Relaxed structures: BaAl2SnO6

In BaAl2SnO6, every Al atom was replaced by Sc or In. Each began in the structure of BaAl2SnO6, and the atoms and the lattice relaxed within its symmetry.

BaSc2SnO6 (P4/mmm), held on the lattice of BaAl2SnO6, relaxed in PBEsol (VASP):
{"group": "P4/mmm", "cell": {"a": 3.799, "c": 7.388}, "sites": [["Ba", "1c", 0.5, 0.5, 0], ["O", "1a", 0, 0, 0], ["O", "1b", 0, 0, 0.5], ["O", "4i", 0, 0.5, 0.2919], ["Sc", "2g", 0, 0, 0.2525], ["Sn", "1d", 0.5, 0.5, 0.5]]}
